Relaxed structures: Pd5Ag

Films of Pd5Ag with (010) faces were cut to different thicknesses. Each has the bulk's composition, and bare surfaces. The in-plane lattice was held at the bulk's, and all atoms relaxed.

Pd5Ag (Cmmm), relaxed in r2SCAN:
{"group": "Cmmm", "cell": {"a": 3.952, "b": 11.871, "c": 3.905}, "sites": [["Ag", "2c", 0, 0.5, 0.5], ["Pd", "2a", 0, 0, 0], ["Pd", "4i", 0, 0.3313, 0], ["Pd", "4j", 0, 0.1667, 0.5]]}

Pd5Ag (Cmmm), relaxed in PBEsol:
{"group": "Cmmm", "cell": {"a": 3.921, "b": 11.733, "c": 3.875}, "sites": [["Ag", "2c", 0, 0.5, 0.5], ["Pd", "2a", 0, 0, 0], ["Pd", "4i", 0, 0.3314, 0], ["Pd", "4j", 0, 0.1668, 0.5]]}

The (010) surface of Pd5Ag (Cmmm), 5.9 Å film, relaxed in r2SCAN:
6
Lattice="3.9054 0 0 0 3.9525 0 0 0 16.9582" pbc="T T F"
Pd 0 0 6.511
Pd 1.953 1.976 6.527
Ag 1.953 0 8.479
Pd 0 1.976 8.479
Pd 0 0 10.447
Pd 1.953 1.976 10.432

The (010) surface of Pd5Ag (Cmmm), 5.9 Å film, relaxed in PBEsol:
6
Lattice="3.8759 0 0 0 3.9207 0 0 0 16.9582" pbc="T T F"
Pd 0 0 6.537
Pd 1.938 1.96 6.548
Ag 1.938 0 8.479
Pd 0 1.96 8.479
Pd 0 0 10.421
Pd 1.938 1.96 10.41

The (010) surface of Pd5Ag (Cmmm), 11.7 Å film, relaxed in r2SCAN:
12
Lattice="3.9054 0 0 0 3.9525 0 0 0 22.8253" pbc="T T F"
Pd 0 0 6.478
Pd 1.953 1.976 6.494
Ag 1.953 0 8.445
Pd 0 1.976 8.45
Pd 1.953 1.976 10.423
Pd 0 0 10.451
Pd 1.953 0 12.402
Pd 0 1.976 12.375
Pd 0 0 14.375
Ag 1.953 1.976 14.38
Pd 1.953 0 16.331
Pd 0 1.976 16.347

The (010) surface of Pd5Ag (Cmmm), 11.7 Å film, relaxed in PBEsol:
12
Lattice="3.8759 0 0 0 3.9207 0 0 0 22.8253" pbc="T T F"
Pd 0 0 6.536
Pd 1.938 1.96 6.551
Ag 1.938 0 8.479
Pd 0 1.96 8.478
Pd 1.938 1.96 10.435
Pd 0 0 10.461
Pd 1.938 0 12.39
Pd 0 1.96 12.364
Pd 0 0 14.347
Ag 1.938 1.96 14.346
Pd 1.938 0 16.274
Pd 0 1.96 16.289

The (010) surface of Pd5Ag (Cmmm), 17.6 Å film, relaxed in r2SCAN:
18
Lattice="3.9054 0 0 0 3.9525 0 0 0 28.6924" pbc="T T F"
Pd 0 0 6.438
Pd 1.953 1.976 6.455
Ag 1.953 0 8.406
Pd 0 1.976 8.412
Pd 0 0 10.412
Pd 1.953 1.976 10.388
Pd 0 1.976 12.338
Pd 1.953 0 12.367
Pd 0 0 14.346
Ag 1.953 1.976 14.346
Pd 1.953 0 16.325
Pd 0 1.976 16.355
Pd 0 0 18.28
Pd 1.953 1.976 18.304
Ag 1.953 0 20.286
Pd 0 1.976 20.281
Pd 1.953 1.976 22.237
Pd 0 0 22.254

The (010) surface of Pd5Ag (Cmmm), 17.6 Å film, relaxed in PBEsol:
18
Lattice="3.8759 0 0 0 3.9207 0 0 0 28.6924" pbc="T T F"
Pd 0 0 6.528
Pd 1.938 1.96 6.541
Ag 1.938 0 8.472
Pd 0 1.96 8.47
Pd 1.938 1.96 10.433
Pd 0 0 10.454
Pd 1.938 0 12.388
Pd 0 1.96 12.36
Pd 0 0 14.346
Ag 1.938 1.96 14.346
Pd 1.938 0 16.304
Pd 0 1.96 16.333
Pd 0 0 18.238
Pd 1.938 1.96 18.26
Ag 1.938 0 20.22
Pd 0 1.96 20.222
Pd 0 0 22.164
Pd 1.938 1.96 22.152
